Computed properties of Sr2AuZn (P21/m)

This crystal was derived from Sr2RhZn (R3m) by relaxing it anew from a structure of space group P21/m, then replacing Rh by Au.

How was it computed?
The geometry is from r2SCAN (VASP, 450 eV cutoff) under symmetry constraints. Values from PBEsol (VASP) and the machine-learned potential PET-OMat-S follow a separate relaxation.

Computing times, on virtual CPUs of a shared Intel Xeon server
Method | k-points | One run
r2SCAN (VASP) | 7×9×5 | not given
r2SCAN (GPAW) | 7×9×5 | 14 min on 8 CPUs
PBEsol (VASP) | 7×9×5 | not given
r2SCAN-L (VASP) | 7×9×5 | not given
mBEEF (VASP) | 7×9×5 | not given
PET-OMat-S | n/a | under 1 s on 1 CPU
One run is the wall time to compute the 8-atom cell from scratch, at fixed geometry with those k-points, plus any analysis of its bands, orbitals and charges, which differs between methods.

The density of states is a broadened average over interpolated bands, and can be 20% or more from the value at the Fermi level itself.

What does the calculation predict?
Method | Formation energy (eV/atom) | Volume per atom (Å³) | Bulk modulus (GPa) | Density of states at E_F (states/eV per atom)
r2SCAN | −0.524 | 30.36 | n/a | 0.69
PBEsol | −0.467 | 29.22 | n/a | 0.65
PET-OMat-S | −0.518 | 31.05 | 29 | n/a

It has no band gap in r2SCAN.

What is known of its stability?
At 0 K, PET-OMat-S finds no imaginary vibration in a supercell of 64 atoms.

Where are the atoms?
The crystal is monoclinic (P21/m). Its primitive cell in POSCAR format:
Sr2AuZn
1.0
6.295 0 0.0574
0 4.5216 0
-2.985 0 8.5073
Zn Sr Au
2 4 2
Direct
0.6557 0.75 0.2805
0.3443 0.25 0.7195
0.2077 0.75 0.4263
0.7923 0.25 0.5737
0.7196 0.75 0.9311
0.2804 0.25 0.0689
0.1603 0.75 0.781
0.8397 0.25 0.219